Mn3Se4 (Fd-3m)

This crystal was built from Ni3Se4 (Fd-3m) by replacing Ni by Mn.

We optimised the atoms and lattice with plane-wave r2SCAN in our DFT code, keeping the symmetry. For comparison we relaxed it with the hybrid HSE06 (our DFT code) and PBEsol (our DFT code).

Computing times, on virtual CPUs of a shared AMD EPYC server
Method | k-points | One run
r2SCAN (our DFT code) | 6×6×6 | 87 s on 2 CPUs
PBEsol (our DFT code) | 6×6×6 | 88 s on 1 CPU
r2SCAN (our DFT code, second run) | 6×6×6 | 66 s on 2 CPUs
HSE06 (our DFT code) | 6×6×6 | 91 s on 16 CPUs
PBEsol+DMFT (w2dynamics) | 6×6×6 | not given
One run is the wall time to compute the 14-atom cell from scratch, at fixed geometry with those k-points, plus any analysis of its bands, orbitals and charges, which differs between methods. DMFT's k-points and times are for primitive cells, which can have fewer atoms, and one run covers its bands and all the iterations of its loop.

r2SCAN tends to overstate a metal's moments. The formation energy's elemental references include antiferromagnetic fcc Mn. HSE06 tends to make a metal's bands too wide and its moments too large, so a GGA is often nearer to measurement. The density of states is a broadened average over interpolated bands, and can be 20% or more from the value at the Fermi level itself. Bulk Mn3Se4 was computed with parallel spins. At its relaxed geometry under PBEsol, the lower of two antiparallel starts ends about 90 meV per magnetic atom lower, so the moment, gap and stability given are not the ground state's. That test may not hold for r2SCAN, which finds much larger moments.

{"space_group": "Fd-3m (No. 227, origin choice 1)", "abc_angstrom": [10.789, 10.789, 10.789], "angles": [90, 90, 90], "sites": [["Mn", "8a", 0, 0, 0], ["Mn", "16d", 0.125, 0.125, 0.625], ["Se", "32e", 0.1164, 0.1164, 0.3836]]}

At 0 K, PBEsol finds no imaginary vibration at the zone centre.

Property | r2SCAN | HSE06 | PBEsol
Formation energy (eV/atom) | −0.811 | −0.785 | −0.312
Spin moment per atom (μB) | 1.86 | 1.86 | 1.29
Volume per atom (Å³) | 22.42 | 22.95 | 19.11
Bulk modulus (GPa) | 67 | n/a | 62
Density of states within 0.4 eV of E_F (states/eV per atom) | 0.39 | 0.34 | 0.87

It has no band gap in r2SCAN. It has none in HSE06 either. In Quantum ESPRESSO, PBEsol gives a density of states within 0.4 eV of E_F of 0.94 states/eV per atom (while in our DFT code it gives 0.87 states/eV per atom). Dynamical mean-field theory (PBEsol+DMFT in w2dynamics; U = 6 eV and J = 0.76 eV on Mn d; a static U of 3 eV on Se p) describes the paramagnet at 600 K. Such results depend on U and J, and some true Mott insulators stay metals. The paramagnet is a bad metal, in which d electrons of Mn scatter too strongly to form quasiparticles, so it has no mass enhancement. It has unscreened d moments of up to 4.2 μB.